Relaxed structures: ScTiCu2

Biaxial strain was applied to ScTiCu2 in the (001) plane. Positive strain is tensile. The atoms and the rest of the lattice relaxed, so that the only stress is the imposed one.

ScTiCu2 (P4/mmm), -1.2% biaxial strain in the (001) plane, spin-polarized, relaxed in PBEsol (VASP):
{"group": "P4/mmm", "cell": {"a": 3.081, "c": 6.374}, "sites": [["Cu", "2g", 0, 0, 0.2772], ["Sc", "1c", 0.5, 0.5, 0], ["Ti", "1d", 0.5, 0.5, 0.5]]}

ScTiCu2 (P4/mmm), -2.4% biaxial strain in the (001) plane, spin-polarized, relaxed in PBEsol (VASP):
{"group": "P4/mmm", "cell": {"a": 3.044, "c": 6.467}, "sites": [["Cu", "2g", 0, 0, 0.2757], ["Sc", "1c", 0.5, 0.5, 0], ["Ti", "1d", 0.5, 0.5, 0.5]]}

ScTiCu2 (P4/mmm), -3.6% biaxial strain in the (001) plane, spin-polarized, relaxed in PBEsol (VASP):
{"group": "P4/mmm", "cell": {"a": 3.006, "c": 6.584}, "sites": [["Cu", "2g", 0, 0, 0.2734], ["Sc", "1c", 0.5, 0.5, 0], ["Ti", "1d", 0.5, 0.5, 0.5]]}

ScTiCu2 (P4/mmm), -3.6% biaxial strain in the (001) plane, other dimensions held, spin-polarized, relaxed in PBEsol (VASP):
{"group": "P4/mmm", "cell": {"a": 3.006, "c": 6.29}, "sites": [["Cu", "2g", 0, 0, 0.2737], ["Sc", "1c", 0.5, 0.5, 0], ["Ti", "1d", 0.5, 0.5, 0.5]]}
